Relaxed structures: Ba2UCoO6

In Ba2UCoO6, one Co atom in 4 was replaced by Ag, In or Au. All runs used one cell of 40 atoms, in which the atoms and the lattice relaxed.

Ba2UCoO6 (Fm-3m), spin-polarized, relaxed in PBEsol+U:
{"group": "Fm-3m", "cell": {"a": 8.332}, "sites": [["Ba", "8c", 0.25, 0.25, 0.25], ["Co", "4b", 0, 0, 0.5], ["O", "24e", 0, 0, 0.2494], ["U", "4a", 0, 0, 0]]}

Ag substituting for Co in Ba2UCoO6 (Fm-3m), 1 in 4, spin-polarized, relaxed in PBEsol:
{"group": "Pm-3m", "cell": {"a": 8.36}, "sites": [["Ag", "1a", 0, 0, 0], ["Ba", "8g", 0.253, 0.253, 0.253], ["Co", "3c", 0, 0.5, 0.5], ["O", "6e", 0, 0, 0.2654], ["O", "6f", 0.2512, 0.5, 0.5], ["O", "12h", 0, 0.2558, 0.5], ["U", "1b", 0.5, 0.5, 0.5], ["U", "3d", 0, 0, 0.5]]}

Ag substituting for Co in Ba2UCoO6 (Fm-3m), 1 in 4, spin-polarized, relaxed in PBEsol+U:
{"group": "Pm-3m", "cell": {"a": 8.403}, "sites": [["Ag", "1a", 0, 0, 0], ["Ba", "8g", 0.2538, 0.2538, 0.2538], ["Co", "3c", 0, 0.5, 0.5], ["O", "6e", 0, 0, 0.2603], ["O", "6f", 0.2535, 0.5, 0.5], ["O", "12h", 0, 0.2502, 0.5], ["U", "1b", 0.5, 0.5, 0.5], ["U", "3d", 0, 0, 0.5]]}

Ag substituting for Co in Ba2UCoO6 (Fm-3m), 1 in 4, spin-polarized, relaxed in r2SCAN:
{"group": "Pm-3m", "cell": {"a": 8.435}, "sites": [["Ag", "1a", 0, 0, 0], ["Ba", "8g", 0.2532, 0.2532, 0.2532], ["Co", "3c", 0, 0.5, 0.5], ["O", "6e", 0, 0, 0.2679], ["O", "6f", 0.2532, 0.5, 0.5], ["O", "12h", 0, 0.2552, 0.5], ["U", "1b", 0.5, 0.5, 0.5], ["U", "3d", 0, 0, 0.5]]}

In substituting for Co in Ba2UCoO6 (Fm-3m), 1 in 4, spin-polarized, relaxed in PBEsol:
{"group": "Pm-3m", "cell": {"a": 8.35}, "sites": [["Ba", "8g", 0.2546, 0.2546, 0.2546], ["Co", "3c", 0, 0.5, 0.5], ["In", "1a", 0, 0, 0], ["O", "6e", 0, 0, 0.2519], ["O", "6f", 0.2492, 0.5, 0.5], ["O", "12h", 0, 0.2495, 0.5], ["U", "1b", 0.5, 0.5, 0.5], ["U", "3d", 0, 0, 0.5]]}

In substituting for Co in Ba2UCoO6 (Fm-3m), 1 in 4, spin-polarized, relaxed in PBEsol+U:
{"group": "Pm-3m", "cell": {"a": 8.41}, "sites": [["Ba", "8g", 0.2579, 0.2579, 0.2579], ["Co", "3c", 0, 0.5, 0.5], ["In", "1a", 0, 0, 0], ["O", "6e", 0, 0, 0.2528], ["O", "6f", 0.2467, 0.5, 0.5], ["O", "12h", 0, 0.2466, 0.5], ["U", "1b", 0.5, 0.5, 0.5], ["U", "3d", 0, 0, 0.5]]}
